Relaxed structures: ZrAg4

The outermost plane of Ag on both faces of a (110) film of ZrAg4 was replaced by Cu, Zn or Au. The film has 15 atoms in its cell. They relaxed, at the in-plane lattice that an earlier step gave it.

A (110) film of ZrAg4, about 14 Å thick ({210} on the underlying cubic axes), relaxed in PBEsol:
15
Lattice="4.0799 0 0 -2.04 4.6182 0 0 0 25.9519" pbc="T T F"
Ag 0 0.968 6.557
Ag 2.04 2.792 7.445
Zr 0 4.594 8.272
Ag 0 1.852 9.322
Ag 2.04 3.706 10.203
Ag 2.04 0.912 11.102
Ag 0 2.772 12.072
Zr 0 0 12.976
Ag 2.04 1.846 13.88
Ag 0 3.706 14.85
Ag 0 0.912 15.749
Ag 2.04 2.766 16.63
Zr 2.04 0.024 17.68
Ag 0 1.826 18.507
Ag 2.04 3.65 19.395

A (110) film of ZrAg4, about 14 Å thick ({210} on the underlying cubic axes), relaxed in r2SCAN:
15
Lattice="4.0799 0 0 -2.04 4.6182 0 0 0 25.9519" pbc="T T F"
Ag 0 0.99 6.394
Ag 2.04 2.814 7.305
Zr 0 4.617 8.163
Ag 0 1.872 9.24
Ag 2.04 3.719 10.137
Ag 2.04 0.92 11.059
Ag 0 2.773 12.049
Zr 0 0 12.976
Ag 2.04 1.845 13.903
Ag 0 3.698 14.893
Ag 0 0.899 15.815
Ag 2.04 2.746 16.712
Zr 2.04 0.001 17.789
Ag 0 1.804 18.647
Ag 2.04 3.628 19.558

A (110) film of ZrAg4, about 14 Å thick ({210} on the underlying cubic axes), with Cu for the outermost Ag, relaxed in PBEsol:
15
Lattice="4.0799 0 0 -2.04 4.6182 0 0 0 25.8403" pbc="T T F"
Cu 0 0.948 6.783
Ag 2.04 2.781 7.36
Zr 0 4.601 8.192
Ag 0 1.862 9.278
Ag 2.04 3.702 10.146
Ag 2.04 0.909 11.044
Ag 0 2.772 12.016
Zr 0 0 12.92
Ag 2.04 1.846 13.824
Ag 0 3.709 14.796
Ag 0 0.916 15.694
Ag 2.04 2.756 16.562
Zr 2.04 0.017 17.648
Ag 0 1.837 18.48
Cu 2.04 3.67 19.058

A (110) film of ZrAg4, about 14 Å thick ({210} on the underlying cubic axes), with Cu for the outermost Ag, relaxed in r2SCAN:
15
Lattice="4.0799 0 0 -2.04 4.6182 0 0 0 25.8403" pbc="T T F"
Cu 0 0.989 6.654
Ag 2.04 2.807 7.206
Zr 2.04 0.007 8.073
Ag 0 1.884 9.198
Ag 2.04 3.715 10.079
Ag 2.04 0.918 10.998
Ag 0 2.773 11.992
Zr 0 0 12.92
Ag 2.04 1.845 13.849
Ag 0 3.701 14.842
Ag 0 0.903 15.761
Ag 2.04 2.734 16.642
Zr 0 4.611 17.767
Ag 0 1.812 18.635
Cu 2.04 3.629 19.186

A (110) film of ZrAg4, about 14 Å thick ({210} on the underlying cubic axes), with Zn for the outermost Ag, relaxed in PBEsol:
15
Lattice="4.0799 0 0 -2.04 4.6182 0 0 0 25.8403" pbc="T T F"
Zn 0 1.117 6.64
Ag 2.04 2.807 7.345
Zr 2.04 0.042 8.214
Ag 0 1.897 9.284
Ag 2.04 3.724 10.133
Ag 2.04 0.926 11.053
Ag 0 2.783 12.016
Zr 0 0 12.92
Ag 2.04 1.835 13.825
Ag 0 3.692 14.787
Ag 0 0.894 15.707
Ag 2.04 2.721 16.556
Zr 0 4.576 17.626
Ag 0 1.811 18.495
Zn 2.04 3.501 19.201

A (110) film of ZrAg4, about 14 Å thick ({210} on the underlying cubic axes), with Zn for the outermost Ag, relaxed in r2SCAN:
15
Lattice="4.0799 0 0 -2.04 4.6182 0 0 0 25.8403" pbc="T T F"
Zn 0 1.152 6.51
Ag 2.04 2.843 7.204
Zr 2.04 0.081 8.108
Ag 0 1.926 9.209
Ag 2.04 3.742 10.071
Ag 2.04 0.937 11.013
Ag 0 2.784 11.993
Zr 0 0 12.92
Ag 2.04 1.834 13.847
Ag 0 3.681 14.828
Ag 0 0.876 15.769
Ag 2.04 2.692 16.632
Zr 0 4.537 17.732
Ag 0 1.775 18.637
Zn 2.04 3.466 19.33

A (110) film of ZrAg4, about 14 Å thick ({210} on the underlying cubic axes), with Au for the outermost Ag, relaxed in PBEsol:
15
Lattice="4.0799 0 0 -2.04 4.6182 0 0 0 25.8403" pbc="T T F"
Au 0 0.871 6.575
Ag 2.04 2.755 7.362
Zr 0 4.601 8.175
Ag 0 1.868 9.298
Ag 2.04 3.702 10.139
Ag 2.04 0.899 11.039
Ag 0 2.773 12.026
Zr 0 0 12.92
Ag 2.04 1.845 13.815
Ag 0 3.719 14.801
Ag 0 0.916 15.701
Ag 2.04 2.75 16.542
Zr 2.04 0.018 17.666
Ag 0 1.863 18.478
Au 2.04 3.747 19.266

A (110) film of ZrAg4, about 14 Å thick ({210} on the underlying cubic axes), with Au for the outermost Ag, relaxed in r2SCAN:
15
Lattice="4.0799 0 0 -2.04 4.6182 0 0 0 25.8403" pbc="T T F"
Au 0 0.885 6.423
Ag 2.04 2.775 7.221
Zr 2.04 0.008 8.062
Ag 0 1.89 9.219
Ag 2.04 3.72 10.072
Ag 2.04 0.909 10.996
Ag 0 2.774 12.001
Zr 0 0 12.92
Ag 2.04 1.844 13.839
Ag 0 3.709 14.844
Ag 0 0.898 15.769
Ag 2.04 2.728 16.622
Zr 0 4.61 17.778
Ag 0 1.844 18.619
Au 2.04 3.733 19.418
